Relaxed structures: Sr2ZrRuO6

A uniaxial stress strained Sr2ZrRuO6 along [001]. Positive strain is tensile. The atoms and the rest of the lattice relaxed, so that the only stress is the imposed one.

Sr2ZrRuO6 (I4/m), -2% uniaxial strain along [001], spin-polarized, relaxed in PBE (VASP):
{"group": "I4/m", "cell": {"a": 5.736, "c": 8.003}, "sites": [["O", "4e", 0, 0, 0.2449], ["O", "8h", 0.2085, 0.7198, 0], ["Ru", "2a", 0, 0, 0], ["Sr", "4d", 0, 0.5, 0.25], ["Zr", "2b", 0, 0, 0.5]]}

Sr2ZrRuO6 (I4/m), -1% uniaxial strain along [001], spin-polarized, relaxed in PBE (VASP):
{"group": "I4/m", "cell": {"a": 5.72, "c": 8.085}, "sites": [["O", "4e", 0, 0, 0.2449], ["O", "8h", 0.2066, 0.7177, 0], ["Ru", "2a", 0, 0, 0], ["Sr", "4d", 0, 0.5, 0.25], ["Zr", "2b", 0, 0, 0.5]]}

Sr2ZrRuO6 (I4/m), +1% uniaxial strain along [001], spin-polarized, relaxed in PBE (VASP):
{"group": "I4/m", "cell": {"a": 5.689, "c": 8.248}, "sites": [["O", "4e", 0, 0, 0.2449], ["O", "8h", 0.2028, 0.7137, 0], ["Ru", "2a", 0, 0, 0], ["Sr", "4d", 0, 0.5, 0.25], ["Zr", "2b", 0, 0, 0.5]]}

Sr2ZrRuO6 (I4/m), +2% uniaxial strain along [001], spin-polarized, relaxed in PBE (VASP):
{"group": "I4/m", "cell": {"a": 5.674, "c": 8.33}, "sites": [["O", "4e", 0, 0, 0.2449], ["O", "8h", 0.2011, 0.712, 0], ["Ru", "2a", 0, 0, 0], ["Sr", "4d", 0, 0.5, 0.25], ["Zr", "2b", 0, 0, 0.5]]}

Sr2ZrRuO6 (I4/m), +2% uniaxial strain along [001], other dimensions held, spin-polarized, relaxed in PBE (VASP):
{"group": "I4/m", "cell": {"a": 5.705, "c": 8.33}, "sites": [["O", "4e", 0, 0, 0.2449], ["O", "8h", 0.2031, 0.7139, 0], ["Ru", "2a", 0, 0, 0], ["Sr", "4d", 0, 0.5, 0.25], ["Zr", "2b", 0, 0, 0.5]]}
